Relaxed structures: Cs2KRhF6

One point defect at a time was put into Cs2KRhF6: Cs-on-K antisite; Cs vacancy. The perfect cell has 40 atoms. Its lattice was held, and the atoms relaxed.

Cs2KRhF6 (Fm-3m), relaxed in r2SCAN:
{"group": "Fm-3m", "cell": {"a": 9.062}, "sites": [["Cs", "8c", 0.25, 0.25, 0.25], ["F", "24e", 0, 0, 0.2804], ["K", "4a", 0, 0, 0], ["Rh", "4b", 0, 0, 0.5]]}

Cs2KRhF6 (Fm-3m), relaxed in r2SCAN+D3(BJ)-ATM:
{"group": "Fm-3m", "cell": {"a": 9.028}, "sites": [["Cs", "8c", 0.25, 0.25, 0.25], ["F", "24e", 0, 0, 0.2799], ["K", "4a", 0, 0, 0], ["Rh", "4b", 0, 0, 0.5]]}

A neutral Cs-on-K antisite in Cs2KRhF6 (Fm-3m), 40-atom cell, relaxed in r2SCAN:
{"group": "Pm-3m", "cell": {"a": 9.062}, "sites": [["Cs", "1a", 0, 0, 0], ["Cs", "8g", 0.2513, 0.2513, 0.2513], ["F", "6e", 0, 0, 0.2857], ["F", "6f", 0.2805, 0.5, 0.5], ["F", "12h", 0, 0.2199, 0.5], ["K", "3c", 0, 0.5, 0.5], ["Rh", "1b", 0.5, 0.5, 0.5], ["Rh", "3d", 0, 0, 0.5]]}

A neutral Cs-on-K antisite in Cs2KRhF6 (Fm-3m), 40-atom cell, relaxed in PBEsol:
{"group": "Pm-3m", "cell": {"a": 9.014}, "sites": [["Cs", "1a", 0, 0, 0], ["Cs", "8g", 0.2512, 0.2512, 0.2512], ["F", "6e", 0, 0, 0.2848], ["F", "6f", 0.2801, 0.5, 0.5], ["F", "12h", 0, 0.2203, 0.5], ["K", "3c", 0, 0.5, 0.5], ["Rh", "1b", 0.5, 0.5, 0.5], ["Rh", "3d", 0, 0, 0.5]]}

A neutral Cs-on-K antisite in Cs2KRhF6 (Fm-3m), 40-atom cell, relaxed in r2SCAN+D3(BJ)-ATM:
{"group": "Pm-3m", "cell": {"a": 9.028}, "sites": [["Cs", "1a", 0, 0, 0], ["Cs", "8g", 0.2513, 0.2513, 0.2513], ["F", "6e", 0, 0, 0.2853], ["F", "6f", 0.28, 0.5, 0.5], ["F", "12h", 0, 0.2205, 0.5], ["K", "3c", 0, 0.5, 0.5], ["Rh", "1b", 0.5, 0.5, 0.5], ["Rh", "3d", 0, 0, 0.5]]}

A neutral Cs vacancy in Cs2KRhF6 (Fm-3m), 40-atom cell, spin-polarized, relaxed in r2SCAN:
{"group": "P-43m", "cell": {"a": 9.062}, "sites": [["Cs", "1b", 0.5, 0.5, 0.5], ["Cs", "3c", 0, 0.5, 0.5], ["Cs", "3d", 0, 0, 0.5], ["F", "12i", 0.0397, 0.2599, 0.2599], ["F", "12i", 0.2541, 0.2541, 0.4747], ["K", "4e", 0.2388, 0.2388, 0.7612], ["Rh", "4e", 0.2565, 0.2565, 0.2565]]}

A neutral Cs vacancy in Cs2KRhF6 (Fm-3m), 40-atom cell, spin-polarized, relaxed in PBEsol:
{"group": "P-43m", "cell": {"a": 9.014}, "sites": [["Cs", "1b", 0.5, 0.5, 0.5], ["Cs", "3c", 0, 0.5, 0.5], ["Cs", "3d", 0, 0, 0.5], ["F", "12i", 0.0395, 0.2606, 0.2606], ["F", "12i", 0.2541, 0.2541, 0.4755], ["K", "4e", 0.2383, 0.2383, 0.7617], ["Rh", "4e", 0.2569, 0.2569, 0.2569]]}

A neutral Cs vacancy in Cs2KRhF6 (Fm-3m), 40-atom cell, spin-polarized, relaxed in r2SCAN+D3(BJ)-ATM:
{"group": "P-43m", "cell": {"a": 9.028}, "sites": [["Cs", "1b", 0.5, 0.5, 0.5], ["Cs", "3c", 0, 0.5, 0.5], ["Cs", "3d", 0, 0, 0.5], ["F", "12i", 0.0391, 0.2598, 0.2598], ["F", "12i", 0.2541, 0.2541, 0.4754], ["K", "4e", 0.2388, 0.2388, 0.7612], ["Rh", "4e", 0.2565, 0.2565, 0.2565]]}
